Relaxed structures: WTe2

A uniaxial stress strained WTe2 along [010]. Positive strain is tensile. The atoms and the rest of the lattice relaxed, so that the only stress is the imposed one.

WTe2 (Pmn21), -2% uniaxial strain along [010], relaxed in PBE+D3(BJ) (VASP):
{"group": "Pmn2_1", "cell": {"a": 3.499, "b": 6.138, "c": 13.766}, "sites": [["Te", "2a", 0, 0.1767, 0.4012], ["Te", "2a", 0, 0.3274, 0.8543], ["Te", "2a", 0, 0.6731, 0.1139], ["Te", "2a", 0, 0.8308, 0.6608], ["W", "2a", 0, 0.0705, 0.016], ["W", "2a", 0, 0.5741, 0.4991]]}

WTe2 (Pmn21), -1% uniaxial strain along [010], relaxed in PBE+D3(BJ) (VASP):
{"group": "Pmn2_1", "cell": {"a": 3.49, "b": 6.201, "c": 13.694}, "sites": [["Te", "2a", 0, 0.2045, 0.4011], ["Te", "2a", 0, 0.3014, 0.854], ["Te", "2a", 0, 0.6474, 0.1139], ["Te", "2a", 0, 0.8554, 0.6612], ["W", "2a", 0, 0.0437, 0.0158], ["W", "2a", 0, 0.6006, 0.4993]]}

WTe2 (Pmn21), +1% uniaxial strain along [010], relaxed in PBE+D3(BJ) (VASP):
{"group": "Pmn2_1", "cell": {"a": 3.478, "b": 6.326, "c": 13.536}, "sites": [["Te", "2a", 0, 0.2147, 0.4012], ["Te", "2a", 0, 0.2924, 0.8532], ["Te", "2a", 0, 0.6404, 0.1136], ["Te", "2a", 0, 0.8626, 0.662], ["W", "2a", 0, 0.035, 0.0155], ["W", "2a", 0, 0.6092, 0.4997]]}

WTe2 (Pmn21), +2% uniaxial strain along [010], relaxed in PBE+D3(BJ) (VASP):
{"group": "Pmn2_1", "cell": {"a": 3.472, "b": 6.388, "c": 13.469}, "sites": [["Te", "2a", 0, 0.2195, 0.4013], ["Te", "2a", 0, 0.2882, 0.853], ["Te", "2a", 0, 0.637, 0.1135], ["Te", "2a", 0, 0.866, 0.6622], ["W", "2a", 0, 0.0307, 0.0152], ["W", "2a", 0, 0.6129, 0.5]]}

WTe2 (Pmn21), +2% uniaxial strain along [010], other dimensions held, relaxed in PBE+D3(BJ) (VASP):
{"group": "Pmn2_1", "cell": {"a": 3.484, "b": 6.388, "c": 13.623}, "sites": [["Te", "2a", 0, 0.2145, 0.4023], ["Te", "2a", 0, 0.2922, 0.8546], ["Te", "2a", 0, 0.6412, 0.1125], ["Te", "2a", 0, 0.862, 0.6607], ["W", "2a", 0, 0.0357, 0.0153], ["W", "2a", 0, 0.6089, 0.4999]]}
